Relaxed structures: Cd4SnS5

One point defect at a time was put into Cd4SnS5: S vacancy (next to 2 Cd and 4 Sn); Cd vacancy (site 1 of 2); Cd vacancy (site 2 of 2). The perfect cell has 50 atoms. Its lattice was held, and the atoms relaxed.

Cd4SnS5 (I4/mmm), relaxed in r2SCAN+D3(BJ)-ATM:
{"group": "I4/mmm", "cell": {"a": 3.899, "c": 27.357}, "sites": [["Cd", "4e", 0, 0, 0.2012], ["Cd", "4e", 0, 0, 0.3971], ["S", "2b", 0, 0, 0.5], ["S", "4e", 0, 0, 0.1028], ["S", "4e", 0, 0, 0.2993], ["Sn", "2a", 0, 0, 0]]}

A neutral S vacancy (next to 2 Cd and 4 Sn) in Cd4SnS5 (I4/mmm), 50-atom cell, relaxed in r2SCAN:
{"group": "I4/m", "cell": {"a": 8.762, "c": 27.461}, "sites": [["Cd", "4e", 0, 0, 0.2002], ["Cd", "4e", 0, 0, 0.3928], ["Cd", "16i", 0.0983, 0.6999, 0.1029], ["Cd", "16i", 0.1003, 0.6993, 0.2986], ["S", "4e", 0, 0, 0.1025], ["S", "4e", 0, 0, 0.2973], ["S", "8h", 0.076, 0.6882, 0], ["S", "16i", 0.1004, 0.6989, 0.2005], ["S", "16i", 0.1019, 0.7021, 0.398], ["Sn", "2a", 0, 0, 0], ["Sn", "8h", 0.0893, 0.7184, 0.5]]}

A neutral S vacancy (next to 2 Cd and 4 Sn) in Cd4SnS5 (I4/mmm), 50-atom cell, relaxed in PBEsol:
{"group": "I4/m", "cell": {"a": 8.655, "c": 27.22}, "sites": [["Cd", "4e", 0, 0, 0.1073], ["Cd", "4e", 0, 0, 0.3001], ["Cd", "16i", 0.0985, 0.6995, 0.3976], ["Cd", "16i", 0.1004, 0.6994, 0.2015], ["S", "4e", 0, 0, 0.203], ["S", "4e", 0, 0, 0.3978], ["S", "8h", 0.0773, 0.6886, 0.5], ["S", "16i", 0.1004, 0.6988, 0.2998], ["S", "16i", 0.1015, 0.703, 0.1018], ["Sn", "2b", 0, 0, 0.5], ["Sn", "8h", 0.0924, 0.7241, 0]]}

A neutral S vacancy (next to 2 Cd and 4 Sn) in Cd4SnS5 (I4/mmm), 50-atom cell, relaxed in r2SCAN+D3(BJ)-ATM:
{"group": "I4/m", "cell": {"a": 8.719, "c": 27.357}, "sites": [["Cd", "4e", 0, 0, 0.2002], ["Cd", "4e", 0, 0, 0.3933], ["Cd", "16i", 0.0983, 0.6998, 0.1026], ["Cd", "16i", 0.1004, 0.6994, 0.2986], ["S", "4e", 0, 0, 0.1024], ["S", "4e", 0, 0, 0.2974], ["S", "8h", 0.0763, 0.6883, 0], ["S", "16i", 0.1004, 0.6989, 0.2004], ["S", "16i", 0.1018, 0.7022, 0.3981], ["Sn", "2a", 0, 0, 0], ["Sn", "8h", 0.09, 0.7212, 0.5]]}

A neutral Cd vacancy (site 1 of 2) in Cd4SnS5 (I4/mmm), 50-atom cell, relaxed in r2SCAN:
{"group": "I4", "cell": {"a": 8.762, "c": 27.461}, "sites": [["Cd", "2a", 0, 0, 0.3983], ["Cd", "2a", 0, 0, 0.8014], ["Cd", "2a", 0, 0, 0.9976], ["Cd", "8c", 0.0984, 0.7061, 0.3], ["Cd", "8c", 0.1003, 0.6998, 0.4962], ["Cd", "8c", 0.1003, 0.6996, 0.8993], ["Cd", "8c", 0.1054, 0.6983, 0.7044], ["S", "2a", 0, 0, 0.0965], ["S", "2a", 0, 0, 0.3046], ["S", "2a", 0, 0, 0.4957], ["S", "2a", 0, 0, 0.7005], ["S", "2a", 0, 0, 0.9006], ["S", "8c", 0.1012, 0.7007, 0.8016], ["S", "8c", 0.1013, 0.6992, 0.598], ["S", "8c", 0.1017, 0.6984, 0.998], ["S", "8c", 0.1027, 0.6959, 0.3996], ["S", "8c", 0.1118, 0.6826, 0.2008], ["Sn", "2a", 0, 0, 0.6018], ["Sn", "8c", 0.0997, 0.7023, 0.1022]]}

A neutral Cd vacancy (site 1 of 2) in Cd4SnS5 (I4/mmm), 50-atom cell, relaxed in PBEsol:
{"group": "I4", "cell": {"a": 8.655, "c": 27.22}, "sites": [["Cd", "2a", 0, 0, 0.3983], ["Cd", "2a", 0, 0, 0.8013], ["Cd", "2a", 0, 0, 0.9977], ["Cd", "8c", 0.0986, 0.7052, 0.3001], ["Cd", "8c", 0.1005, 0.6998, 0.4964], ["Cd", "8c", 0.1005, 0.6997, 0.8993], ["Cd", "8c", 0.106, 0.6986, 0.7041], ["S", "2a", 0, 0, 0.0966], ["S", "2a", 0, 0, 0.3047], ["S", "2a", 0, 0, 0.4961], ["S", "2a", 0, 0, 0.7005], ["S", "2a", 0, 0, 0.9008], ["S", "8c", 0.1006, 0.7006, 0.8017], ["S", "8c", 0.1009, 0.6992, 0.5978], ["S", "8c", 0.1015, 0.6985, 0.9982], ["S", "8c", 0.1025, 0.6961, 0.3998], ["S", "8c", 0.1117, 0.682, 0.2009], ["Sn", "2a", 0, 0, 0.6012], ["Sn", "8c", 0.0997, 0.7019, 0.1017]]}

A neutral Cd vacancy (site 1 of 2) in Cd4SnS5 (I4/mmm), 50-atom cell, relaxed in r2SCAN+D3(BJ)-ATM:
{"group": "I4", "cell": {"a": 8.719, "c": 27.357}, "sites": [["Cd", "2a", 0, 0, 0.3981], ["Cd", "2a", 0, 0, 0.8013], ["Cd", "2a", 0, 0, 0.9977], ["Cd", "8c", 0.0985, 0.706, 0.2999], ["Cd", "8c", 0.1003, 0.6998, 0.4964], ["Cd", "8c", 0.1003, 0.6997, 0.8993], ["Cd", "8c", 0.1052, 0.6979, 0.7042], ["S", "2a", 0, 0, 0.097], ["S", "2a", 0, 0, 0.304], ["S", "2a", 0, 0, 0.496], ["S", "2a", 0, 0, 0.7005], ["S", "2a", 0, 0, 0.9006], ["S", "8c", 0.1005, 0.7006, 0.8015], ["S", "8c", 0.1011, 0.6994, 0.5981], ["S", "8c", 0.1015, 0.6986, 0.998], ["S", "8c", 0.1023, 0.6964, 0.3996], ["S", "8c", 0.111, 0.6839, 0.2008], ["Sn", "2a", 0, 0, 0.6015], ["Sn", "8c", 0.0996, 0.7025, 0.1023]]}

A neutral Cd vacancy (site 2 of 2) in Cd4SnS5 (I4/mmm), 50-atom cell, relaxed in r2SCAN:
{"group": "I4", "cell": {"a": 8.762, "c": 27.461}, "sites": [["Cd", "2a", 0, 0, 0.1957], ["Cd", "2a", 0, 0, 0.4053], ["Cd", "2a", 0, 0, 0.5985], ["Cd", "8c", 0.0977, 0.7061, 0.0974], ["Cd", "8c", 0.0979, 0.7042, 0.9065], ["Cd", "8c", 0.0997, 0.7006, 0.6963], ["Cd", "8c", 0.1054, 0.6995, 0.5018], ["S", "2a", 0, 0, 0.1029], ["S", "2a", 0, 0, 0.2989], ["S", "2a", 0, 0, 0.5004], ["S", "2a", 0, 0, 0.6968], ["S", "2a", 0, 0, 0.8971], ["S", "8c", 0.1004, 0.7026, 0.7996], ["S", "8c", 0.1011, 0.6974, 0.1982], ["S", "8c", 0.102, 0.6992, 0.601], ["S", "8c", 0.1029, 0.7004, 0.3994], ["S", "8c", 0.1128, 0.6814, 0.0003], ["Sn", "2a", 0, 0, 0.8021], ["Sn", "8c", 0.0999, 0.6995, 0.2999]]}

A neutral Cd vacancy (site 2 of 2) in Cd4SnS5 (I4/mmm), 50-atom cell, relaxed in PBEsol:
{"group": "I4", "cell": {"a": 8.655, "c": 27.22}, "sites": [["Cd", "2a", 0, 0, 0.196], ["Cd", "2a", 0, 0, 0.405], ["Cd", "2a", 0, 0, 0.5986], ["Cd", "8c", 0.0979, 0.7038, 0.906], ["Cd", "8c", 0.098, 0.7052, 0.0975], ["Cd", "8c", 0.0999, 0.7005, 0.6966], ["Cd", "8c", 0.1061, 0.6999, 0.5017], ["S", "2a", 0, 0, 0.103], ["S", "2a", 0, 0, 0.2987], ["S", "2a", 0, 0, 0.5005], ["S", "2a", 0, 0, 0.6971], ["S", "2a", 0, 0, 0.8975], ["S", "8c", 0.1003, 0.7014, 0.7995], ["S", "8c", 0.101, 0.6976, 0.1983], ["S", "8c", 0.1012, 0.6992, 0.6011], ["S", "8c", 0.1023, 0.7003, 0.3993], ["S", "8c", 0.1128, 0.6805, 0.0004], ["Sn", "2a", 0, 0, 0.8016], ["Sn", "8c", 0.1, 0.6995, 0.2997]]}

A neutral Cd vacancy (site 2 of 2) in Cd4SnS5 (I4/mmm), 50-atom cell, relaxed in r2SCAN+D3(BJ)-ATM:
{"group": "I4", "cell": {"a": 8.719, "c": 27.357}, "sites": [["Cd", "2a", 0, 0, 0.1956], ["Cd", "2a", 0, 0, 0.4051], ["Cd", "2a", 0, 0, 0.5985], ["Cd", "8c", 0.0979, 0.7059, 0.0973], ["Cd", "8c", 0.098, 0.7041, 0.9063], ["Cd", "8c", 0.0998, 0.7006, 0.6964], ["Cd", "8c", 0.1053, 0.699, 0.5017], ["S", "2a", 0, 0, 0.1025], ["S", "2a", 0, 0, 0.299], ["S", "2a", 0, 0, 0.5004], ["S", "2a", 0, 0, 0.6973], ["S", "2a", 0, 0, 0.8974], ["S", "8c", 0.1005, 0.7026, 0.7997], ["S", "8c", 0.1009, 0.6977, 0.1982], ["S", "8c", 0.1011, 0.6994, 0.601], ["S", "8c", 0.1022, 0.7003, 0.3994], ["S", "8c", 0.112, 0.6825, 0.0003], ["Sn", "2a", 0, 0, 0.8021], ["Sn", "8c", 0.0998, 0.6996, 0.2999]]}
